Computed properties of Al6PAs2Sb3 (Pm)

Al6PAs2Sb3 was built from In6PAs2Sb3 (Pm; itself made from InAs by substitution) by replacing In by Al.

How was it computed?
The DFT code relaxed the cell in PBEsol, with the DFT code's soft PAW datasets, plane waves to 420 eV, Gaussian smearing of 0.1 eV. That geometry also served for the hybrid HSE06. A copy was also relaxed with the machine-learned potential PET-MAD-S 1.6.

Computing times, on virtual CPUs of a shared Intel Xeon (Granite Rapids) server
Method | k-points | One run
PBEsol | 4×6×3 | 2.8 min on 1 CPU
HSE06 | 2×4×2 | 5.1 min on 2 CPUs
PET-MAD-S 1.6 | n/a | under 1 s on 1 CPU
One run is the wall time to compute the 12-atom cell from scratch, at fixed geometry with those k-points, plus any analysis of its bands, orbitals and charges, which differs between methods.

The formation energy's elemental references include orthorhombic P.

Where are the atoms?
The crystal is monoclinic (Pm). Its primitive cell in fractional coordinates:
a, b, c = 7.197, 4.159, 10.184 Å; α, β, γ = 90°, 89.93°, 90°
P 0.9982 0 0.9927
As 0.6715 0 0.6669
As 0.1625 0.5 0.6791
Al 0.855 0.5 0.0685
Al 0.6702 0 0.4243
Al 0.5007 0.5 0.7363
Al 0.3097 0 0.0768
Al 0.1634 0.5 0.4385
Al 0 0 0.7565
Sb 0.839 0.5 0.3278
Sb 0.501 0.5 0.9943
Sb 0.3286 0 0.3383

What is known of its stability?
At 0 K, PBEsol finds no imaginary vibration at the zone centre.

What does the calculation predict?
Method | Band gap (eV) | Formation energy (eV/atom) | Volume per atom (Å³) | Bulk modulus (GPa)
PBEsol | 0.53 | −0.257 | 25.40 | 63
HSE06 | 1.22 | n/a | n/a | n/a
PET-MAD-S 1.6 | n/a | −0.405 | 25.64 | 60

In PBEsol the gap is direct; the valence edge is mainly Sb p.